Crystal record: Sn7MgO8 (R3m)

Sn7MgO8 was modelled from Sn7GeO8 (Cm; itself made from SnO by substitution) by replacing Ge by Mg.

How was it computed?
We optimised the atoms and lattice with plane-wave rev-vdW-DF2 in VASP, keeping the symmetry.

Computing times, on virtual CPUs of a shared server
Method | k-points | One run
rev-vdW-DF2 (VASP) | 7×7×1 | 3.1 min on 8 CPUs
rSCAN (VASP) | 7×7×1 | 39 min on 2 CPUs
One run is the wall time to compute the 16-atom cell from scratch, at fixed geometry with those k-points, plus any analysis of its bands, orbitals and charges, which differs between methods.

An atom moved by 1.5 Å as the cell relaxed, so its bonds may not be those that it was built with. The cell's proportions changed by 58% as it relaxed. A machine-learned potential finds that this structure, once disturbed, distorts and gains at least 90 meV per atom. In rev-vdW-DF2, the valence edge lies off the points of symmetry and was only roughly located, which at times puts the hole mass 10% or more off.

What does the calculation predict?
Property | rev-vdW-DF2
Band gap (eV) | 0.74
Formation energy (eV/atom) | −1.436
Volume per atom (Å³) | 18.36
Harmonic-mean electron mass (m_e) | 0.839
Harmonic-mean hole mass (m_e) | 1.99

In rev-vdW-DF2 the gap is indirect; the valence edge is mainly O p and Sn s.

Where are the atoms?
The crystal is trigonal (R3m). Its primitive cell in extended XYZ format, in Å:
16
Lattice="3.2696 -1.8892 0.1292 3.2696 1.8892 0.1292 1.2419 0 23.8222" pbc="T T T"
O 2.556 0 0.633
O 4.497 0 6.774
O 0.316 0 2.074
O 6.616 0 8.392
O 2.078 0 12.742
O 6.224 0 18.313
O 6.377 0 14.441
O 1.792 0 19.98
Mg 1.869 0 18.031
Sn 1.647 0 23.648
Sn 6.705 0 6.143
Sn 2.47 0 2.8
Sn 4.411 0 8.945
Sn 6.465 0 12.198
Sn 1.992 0 14.904
Sn 6.132 0 20.649

Mg has 4 O at 1.95 to 2.18 Å; Sn has 4 O at 2.16 to 2.34 Å.